Relaxed structures: Ni4AgSb

In Ni4AgSb, every Ag atom was replaced by Li, In or Hg. Each began in the structure of Ni4AgSb, and the atoms and the lattice relaxed within its symmetry.

Ni4AgSb (C2/m), relaxed in SOGGA11 (VASP):
{"group": "C2/m", "cell": {"a": 4.638, "b": 8.268, "c": 4.617, "beta": 103.87}, "sites": [["Ag", "2a", 0, 0, 0], ["Ni", "4g", 0, 0.3293, 0], ["Ni", "4h", 0, 0.1721, 0.5], ["Sb", "2d", 0, 0.5, 0.5]]}

Ni4LiSb (started in C2/m), relaxed in PBEsol (our DFT code):
{"group": "Cmmm", "cell": {"a": 3.731, "b": 10.272, "c": 3.717}, "sites": [["Li", "2a", 0, 0, 0], ["Ni", "4i", 0, 0.3283, 0], ["Ni", "4j", 0, 0.1722, 0.5], ["Sb", "2c", 0, 0.5, 0.5]]}

Ni4LiSb (started in C2/m), relaxed in SOGGA11 (VASP):
{"group": "Cmmm", "cell": {"a": 3.858, "b": 10.684, "c": 3.838}, "sites": [["Li", "2a", 0, 0, 0], ["Ni", "4i", 0, 0.3293, 0], ["Ni", "4j", 0, 0.1705, 0.5], ["Sb", "2c", 0, 0.5, 0.5]]}

Ni4LiSb (started in C2/m), relaxed in r2SCAN+rVV10 (our DFT code):
{"group": "Cmmm", "cell": {"a": 3.738, "b": 10.237, "c": 3.729}, "sites": [["Li", "2a", 0, 0, 0], ["Ni", "4i", 0, 0.3285, 0], ["Ni", "4j", 0, 0.1723, 0.5], ["Sb", "2c", 0, 0.5, 0.5]]}

Ni4LiSb (C2/m), relaxed in HSE06 (our DFT code):
{"group": "C2/m", "cell": {"a": 3.829, "b": 9.781, "c": 3.848, "beta": 90.04}, "sites": [["Li", "2a", 0, 0, 0], ["Ni", "4g", 0, 0.3326, 0], ["Ni", "4h", 0, 0.1703, 0.5], ["Sb", "2d", 0, 0.5, 0.5]]}

Ni4LiSb (C2/m), relaxed in LDA (SIESTA):
{"group": "C2/m", "cell": {"a": 3.693, "b": 10.227, "c": 3.679, "beta": 90.02}, "sites": [["Li", "2a", 0, 0, 0], ["Ni", "4g", 0, 0.3276, 0], ["Ni", "4h", 0, 0.1728, 0.5], ["Sb", "2d", 0, 0.5, 0.5]]}

Ni4InSb (C2/m), unstable to distortion according to a learned potential, relaxed in PBEsol (our DFT code):
{"group": "C2/m", "cell": {"a": 4.533, "b": 7.892, "c": 4.515, "beta": 90.21}, "sites": [["In", "2a", 0, 0, 0], ["Ni", "4g", 0, 0.332, 0], ["Ni", "4h", 0, 0.17, 0.5], ["Sb", "2d", 0, 0.5, 0.5]]}

Ni4InSb (C2/m), unstable to distortion according to a learned potential, relaxed in SOGGA11 (VASP):
{"group": "C2/m", "cell": {"a": 4.746, "b": 8.121, "c": 4.722, "beta": 91.81}, "sites": [["In", "2a", 0, 0, 0], ["Ni", "4g", 0, 0.3324, 0], ["Ni", "4h", 0, 0.1696, 0.5], ["Sb", "2d", 0, 0.5, 0.5]]}

Ni4InSb (C2/m), unstable to distortion according to a learned potential, relaxed in r2SCAN+rVV10 (our DFT code):
{"group": "C2/m", "cell": {"a": 4.525, "b": 7.894, "c": 4.521, "beta": 90.3}, "sites": [["In", "2a", 0, 0, 0], ["Ni", "4g", 0, 0.3322, 0], ["Ni", "4h", 0, 0.1699, 0.5], ["Sb", "2d", 0, 0.5, 0.5]]}

Ni4InSb (C2/m), unstable to distortion according to a learned potential, relaxed in HSE06 (our DFT code):
{"group": "C2/m", "cell": {"a": 4.547, "b": 7.843, "c": 4.569, "beta": 90.29}, "sites": [["In", "2a", 0, 0, 0], ["Ni", "4g", 0, 0.3348, 0], ["Ni", "4h", 0, 0.1687, 0.5], ["Sb", "2d", 0, 0.5, 0.5]]}

Ni4InSb (C2/m), unstable to distortion according to a learned potential, relaxed in LDA (SIESTA):
{"group": "C2/m", "cell": {"a": 4.485, "b": 7.868, "c": 4.472, "beta": 90.03}, "sites": [["In", "2a", 0, 0, 0], ["Ni", "4g", 0, 0.3311, 0], ["Ni", "4h", 0, 0.1701, 0.5], ["Sb", "2d", 0, 0.5, 0.5]]}

Ni4HgSb (started in C2/m), unstable to distortion according to a learned potential, relaxed in PBEsol (our DFT code):
{"group": "Cmmm", "cell": {"a": 4.527, "b": 7.881, "c": 4.512}, "sites": [["Hg", "2a", 0, 0, 0], ["Ni", "4i", 0, 0.3322, 0], ["Ni", "4j", 0, 0.171, 0.5], ["Sb", "2c", 0, 0.5, 0.5]]}

Ni4HgSb (C2/m), unstable to distortion according to a learned potential, relaxed in r2SCAN+rVV10 (our DFT code):
{"group": "C2/m", "cell": {"a": 4.54, "b": 7.858, "c": 4.527, "beta": 90.02}, "sites": [["Hg", "2a", 0, 0, 0], ["Ni", "4g", 0, 0.3327, 0], ["Ni", "4h", 0, 0.171, 0.5], ["Sb", "2d", 0, 0.5, 0.5]]}

Ni4HgSb (C2/m), unstable to distortion according to a learned potential, relaxed in HSE06 (our DFT code):
{"group": "C2/m", "cell": {"a": 4.578, "b": 7.824, "c": 4.551, "beta": 90.01}, "sites": [["Hg", "2a", 0, 0, 0], ["Ni", "4g", 0, 0.3357, 0], ["Ni", "4h", 0, 0.1701, 0.5], ["Sb", "2d", 0, 0.5, 0.5]]}

Ni4HgSb (C2/m), unstable to distortion according to a learned potential, relaxed in LDA (SIESTA):
{"group": "C2/m", "cell": {"a": 4.43, "b": 7.986, "c": 4.422, "beta": 90.05}, "sites": [["Hg", "2a", 0, 0, 0], ["Ni", "4g", 0, 0.3294, 0], ["Ni", "4h", 0, 0.1718, 0.5], ["Sb", "2d", 0, 0.5, 0.5]]}

Ni4InSb (C2/m), held on the lattice of Ni4AgSb, relaxed in r2SCAN (our DFT code):
{"group": "C2/m", "cell": {"a": 4.461, "b": 8.06, "c": 4.436, "beta": 101.9}, "sites": [["In", "2a", 0, 0, 0], ["Ni", "4g", 0, 0.331, 0], ["Ni", "4h", 0, 0.1716, 0.5], ["Sb", "2d", 0, 0.5, 0.5]]}

Ni4InSb (C2/m), held on the lattice of Ni4AgSb, relaxed in PBEsol (our DFT code):
{"group": "C2/m", "cell": {"a": 4.452, "b": 8.008, "c": 4.427, "beta": 102.78}, "sites": [["In", "2a", 0, 0, 0], ["Ni", "4g", 0, 0.3307, 0], ["Ni", "4h", 0, 0.1718, 0.5], ["Sb", "2d", 0, 0.5, 0.5]]}

Ni4InSb (C2/m), held on the lattice of Ni4AgSb, relaxed in SOGGA11 (VASP):
{"group": "C2/m", "cell": {"a": 4.639, "b": 8.268, "c": 4.617, "beta": 103.86}, "sites": [["In", "2a", 0, 0, 0], ["Ni", "4g", 0, 0.331, 0], ["Ni", "4h", 0, 0.1718, 0.5], ["Sb", "2d", 0, 0.5, 0.5]]}

Ni4InSb (C2/m), held on the lattice of Ni4AgSb, relaxed in r2SCAN+rVV10 (our DFT code):
{"group": "C2/m", "cell": {"a": 4.441, "b": 8.035, "c": 4.418, "beta": 101.98}, "sites": [["In", "2a", 0, 0, 0], ["Ni", "4g", 0, 0.3308, 0], ["Ni", "4h", 0, 0.1717, 0.5], ["Sb", "2d", 0, 0.5, 0.5]]}

Ni4InSb (C2/m), held on the lattice of Ni4AgSb, relaxed in HSE06 (our DFT code):
{"group": "C2/m", "cell": {"a": 4.473, "b": 7.982, "c": 4.434, "beta": 99.36}, "sites": [["In", "2a", 0, 0, 0], ["Ni", "4g", 0, 0.3337, 0], ["Ni", "4h", 0, 0.1696, 0.5], ["Sb", "2d", 0, 0.5, 0.5]]}

Ni4InSb (C2/m), held on the lattice of Ni4AgSb, relaxed in LDA (SIESTA):
{"group": "C2/m", "cell": {"a": 4.364, "b": 8.063, "c": 4.346, "beta": 100.03}, "sites": [["In", "2a", 0, 0, 0], ["Ni", "4g", 0, 0.3291, 0], ["Ni", "4h", 0, 0.1721, 0.5], ["Sb", "2d", 0, 0.5, 0.5]]}
